Computed properties of Pt2Si3C3Sn2 (P3m1)

Pt2Si3C3Sn2 was derived from Ge2Si3C3Sn2 (P3m1; itself made from SiC by substitution) by replacing Ge by Pt.

The geometry is from rVV10 (420 eV cutoff) under symmetry constraints.

Computing times, on virtual CPUs of a shared Intel Xeon (Granite Rapids) server
Method | k-points | One run
rVV10 | 10×10×2 | 63 s on 1 CPU
r2SCAN | 10×10×2 | 41 s on 1 CPU
One run is the wall time to compute the 10-atom cell from scratch, at fixed geometry with those k-points, plus any analysis of its bands, orbitals and charges, which differs between methods.

The density of states is a broadened average over interpolated bands, and can be 20% or more from the value at the Fermi level itself. The formation energy's elemental references include diamond-cubic C. The geometry comes from the rVV10 functional, which tends to make lattice constants too large, by up to about 3%.

The crystal is trigonal (P3m1). Its primitive cell in extended XYZ format, in Å:
10
Lattice="3.2627 0 0 -1.6313 2.8256 0 0 0 16.8066" pbc="T T T"
C 0 1.884 15.031
C 0 1.884 10.059
C 1.631 0.942 12.549
Si 0 1.884 13.182
Si 0 0 3.46
Si 1.631 0.942 10.647
Pt 0 0 5.83
Pt 1.631 0.942 2.012
Sn 0 1.884 7.794
Sn 1.631 0.942 16.075

Property | rVV10
Formation energy (eV/atom) | 0.103
Volume per atom (Å³) | 15.49
Density of states at E_F (states/eV per atom) | 0.29

It has no band gap in rVV10.

In rVV10 it is unstable against its elements.